Relaxed structures: Ti2CN

Films of Ti2CN with (11-20) faces were cut to different thicknesses. Each has the bulk's composition, and bare surfaces. Indices refer to the conventional cell of the ordered crystal (R-3m). On the cubic axes of the simpler crystal in which C and N aren't told apart, (11-20) is of the type {110}. The in-plane lattice was held at the bulk's, and all atoms relaxed.

Ti2CN (R-3m), relaxed in r2SCAN+D3(BJ)-ATM:
{"group": "R-3m", "cell": {"a": 3.015, "c": 14.819}, "sites": [["C", "3b", 0, 0, 0.5], ["N", "3a", 0, 0, 0], ["Ti", "6c", 0, 0, 0.2492]]}

The (11-20) surface of Ti2CN (R-3m), 4.5 Å film, relaxed in r2SCAN:
12
Lattice="5.25 -0.0009 0 -1.7394 4.9379 0 0 0 16.0006" pbc="T T F"
C 2.625 0 6.429
Ti 0.827 1.259 6.622
N -0.87 2.469 6.564
Ti 2.683 3.679 6.622
N 0 0 8
Ti 3.49 1.219 8
C 1.755 2.469 8
Ti 0.021 3.718 8
Ti 0.827 1.259 9.378
N -0.87 2.469 9.436
Ti 2.683 3.679 9.378
C 2.625 0 9.571

The (11-20) surface of Ti2CN (R-3m), 4.5 Å film, relaxed in r2SCAN+D3(BJ)-ATM:
12
Lattice="5.2376 -0.0007 0 -1.7351 4.9257 0 0 0 16.0006" pbc="T T F"
C 2.619 0 6.427
Ti 0.826 1.255 6.622
N -0.868 2.463 6.563
Ti 2.677 3.67 6.622
N 0 0 8
Ti 3.482 1.216 8
C 1.751 2.463 8
Ti 0.02 3.709 8
Ti 0.826 1.255 9.379
N -0.868 2.463 9.438
Ti 2.677 3.67 9.379
C 2.619 0 9.574

The (11-20) surface of Ti2CN (R-3m), 6.0 Å film, relaxed in r2SCAN:
16
Lattice="5.25 -0.0009 0 -1.7394 4.9379 0 0 0 17.5009" pbc="T T F"
C 2.625 0 6.468
N -0.87 2.469 6.577
Ti 0.841 1.241 6.659
Ti 2.67 3.696 6.659
N 0 0 7.933
Ti 3.489 1.224 7.873
C 1.755 2.469 7.933
Ti 0.021 3.713 7.873
C 2.625 0 9.568
Ti 0.891 1.244 9.628
N -0.87 2.469 9.568
Ti 2.62 3.693 9.628
Ti 3.539 1.227 10.842
Ti -0.029 3.71 10.842
N 0 0 10.924
C 1.755 2.469 11.033

The (11-20) surface of Ti2CN (R-3m), 6.0 Å film, relaxed in r2SCAN+D3(BJ)-ATM:
16
Lattice="5.2376 -0.0007 0 -1.7351 4.9257 0 0 0 17.5009" pbc="T T F"
C 2.619 0 6.467
N -0.868 2.463 6.577
Ti 0.838 1.238 6.659
Ti 2.664 3.688 6.659
N 0 0 7.938
Ti 3.482 1.222 7.879
C 1.751 2.463 7.936
Ti 0.021 3.703 7.879
C 2.619 0 9.565
Ti 0.889 1.241 9.622
N -0.868 2.463 9.563
Ti 2.614 3.685 9.622
Ti 3.532 1.225 10.842
Ti -0.029 3.7 10.842
N 0 0 10.924
C 1.751 2.463 11.033

The (11-20) surface of Ti2CN (R-3m), 7.5 Å film, relaxed in r2SCAN:
20
Lattice="5.25 -0.0009 0 -1.7394 4.9379 0 0 0 19.0012" pbc="T T F"
C 2.625 0 6.454
Ti 0.831 1.25 6.639
N -0.87 2.469 6.579
Ti 2.679 3.687 6.639
N 0 0 7.948
Ti 3.484 1.216 7.928
C 1.755 2.469 7.942
Ti 0.027 3.721 7.928
C 2.625 0 9.501
Ti 0.88 1.239 9.501
N -0.87 2.469 9.501
Ti 2.631 3.698 9.501
N 0 0 11.053
Ti 3.484 1.216 11.073
C 1.755 2.469 11.059
Ti 0.027 3.721 11.073
Ti 0.831 1.25 12.362
N -0.87 2.469 12.422
Ti 2.679 3.687 12.362
C 2.625 0 12.547

The (11-20) surface of Ti2CN (R-3m), 7.5 Å film, relaxed in r2SCAN+D3(BJ)-ATM:
20
Lattice="5.2376 -0.0007 0 -1.7351 4.9257 0 0 0 19.0012" pbc="T T F"
C 2.619 0 6.456
Ti 0.829 1.247 6.643
N -0.868 2.463 6.581
Ti 2.673 3.678 6.643
Ti 3.476 1.213 7.934
C 1.751 2.463 7.946
Ti 0.026 3.712 7.934
N 0 0 7.953
C 2.619 0 9.501
Ti 0.877 1.236 9.501
N -0.868 2.463 9.501
Ti 2.625 3.689 9.501
N 0 0 11.049
Ti 3.476 1.213 11.067
C 1.751 2.463 11.055
Ti 0.026 3.712 11.067
Ti 0.829 1.247 12.359
N -0.868 2.463 12.42
Ti 2.673 3.678 12.359
C 2.619 0 12.545

The (11-20) surface of Ti2CN (R-3m), 9.0 Å film, relaxed in r2SCAN:
24
Lattice="5.25 -0.0009 0 -1.7394 4.9379 0 0 0 20.5015" pbc="T T F"
C 2.625 0 6.444
Ti 0.834 1.247 6.619
N -0.87 2.469 6.576
Ti 2.677 3.69 6.619
N 0 0 7.932
Ti 3.484 1.214 7.905
C 1.755 2.469 7.933
Ti 0.026 3.723 7.905
C 2.625 0 9.5
Ti 0.885 1.241 9.53
N -0.87 2.469 9.518
Ti 2.625 3.696 9.53
N 0 0 10.983
Ti 3.495 1.227 10.972
C 1.755 2.469 11.001
Ti 0.016 3.71 10.972
C 2.625 0 12.568
Ti 0.896 1.254 12.596
N -0.87 2.469 12.569
Ti 2.614 3.683 12.596
N 0 0 13.926
Ti 3.546 1.221 13.882
Ti -0.036 3.716 13.882
C 1.755 2.469 14.057

The (11-20) surface of Ti2CN (R-3m), 9.0 Å film, relaxed in r2SCAN+D3(BJ)-ATM:
24
Lattice="5.2376 -0.0007 0 -1.7351 4.9257 0 0 0 20.5015" pbc="T T F"
C 2.619 0 6.448
Ti 0.832 1.245 6.624
N -0.868 2.463 6.579
Ti 2.671 3.681 6.624
N 0 0 7.939
Ti 3.477 1.211 7.914
C 1.751 2.463 7.94
Ti 0.026 3.714 7.914
C 2.619 0 9.501
Ti 0.883 1.238 9.53
N -0.868 2.463 9.518
Ti 2.619 3.687 9.53
N 0 0 10.984
Ti 3.487 1.224 10.972
C 1.751 2.463 11
Ti 0.016 3.701 10.972
C 2.619 0 12.562
Ti 0.893 1.251 12.588
N -0.868 2.463 12.563
Ti 2.609 3.674 12.588
N 0 0 13.923
Ti 3.538 1.218 13.878
Ti -0.036 3.707 13.878
C 1.751 2.463 14.053
